Computed properties of In2SnSb (R3m)

In2SnSb was modelled from Au2SnSb (R3m) by replacing Au by In.

Method
r2SCAN: meta-GGA DFT (our DFT code), gave the structure
PBEsol: plane-wave DFT (our DFT code), relaxed for itself

Computing times, on virtual CPUs of a shared Intel Xeon server
Method | k-points | One run
r2SCAN (our DFT code) | 10×10×10 | 2.2 min on 1 CPU
r2SCAN (VASP) | 10×10×10 | not given
PBEsol (our DFT code) | 10×10×10 | 97 s on 1 CPU
r2SCAN+SOC (our DFT code) | 10×10×10 | 2.8 min on 2 CPUs
MS1 (VASP) | 10×10×10 | not given
HISS (our DFT code) | 8×8×8 | 2.1 min on 6 CPUs
HSE06 (our DFT code) | 8×8×8 | 1.8 min on 6 CPUs
One run is the wall time to compute the 4-atom cell from scratch, at fixed geometry with those k-points, plus any analysis of its bands, orbitals and charges, which differs between methods.

The plasma energy is the unscreened one, from the bands' slopes on the Fermi surface, which was sampled on a fine grid of its own, and not on the k-mesh. It is not the plasmon's energy, which is shifted by transitions between bands. Among metals that have been measured, Drude fits to optical data mostly come within 10% of such values for simple and noble metals. They are up to about 40% lower for transition metals and their compounds, and lower still for strongly correlated ones. The mean over directions is a root mean square, and can be far from the value in any one direction: here the values in the basal plane and along c differ by a factor of up to 1.6. The product ρλ of resistivity and mean free path follows from the Fermi surface alone, which was sampled on a fine grid of its own, and not on the k-mesh. It assumes one mean free path λ for all electrons, and gives neither ρ nor λ by itself. The smaller it is, the less resistivity a thin film's or wire's surfaces add. As a guide to real films it is rough: among metals that have been measured, fits to resistivity against thickness match it for some, and are larger for most, at times tenfold. The mean over directions is a harmonic one, and can be far from the value in any one direction: here the values in the basal plane and along c differ by a factor of up to 2.3.

Structure
The crystal is trigonal (R3m). Its primitive cell in fractional coordinates:
a, b, c = 4.42, 4.42, 7.373 Å; α, β, γ = 90°, 107.44°, 120°
Sn 0.1671 0.5835 0.7506
Sb 0.8351 0.4176 0.2527
In 0.0053 0.0026 0.0079
In 0.6657 0.8329 0.4986

Stability
At 0 K, PBEsol finds an imaginary vibration in a supercell of 256 atoms, which may only come from too few k-points. In r2SCAN it is unstable against its elements.

Properties
Method | Formation energy (eV/atom) | Volume per atom (Å³) | Drude plasma energy (mean over directions), in eV | Resistivity times mean free path, ρλ (mean over directions), in 10⁻¹⁶ Ω m²
r2SCAN | 0.061 | 29.26 | 6.16 | 13.1
PBEsol | 0.060 | 28.46 | 6.29 | 12.4

It has no band gap in r2SCAN. It has none in HISS or HSE06 either.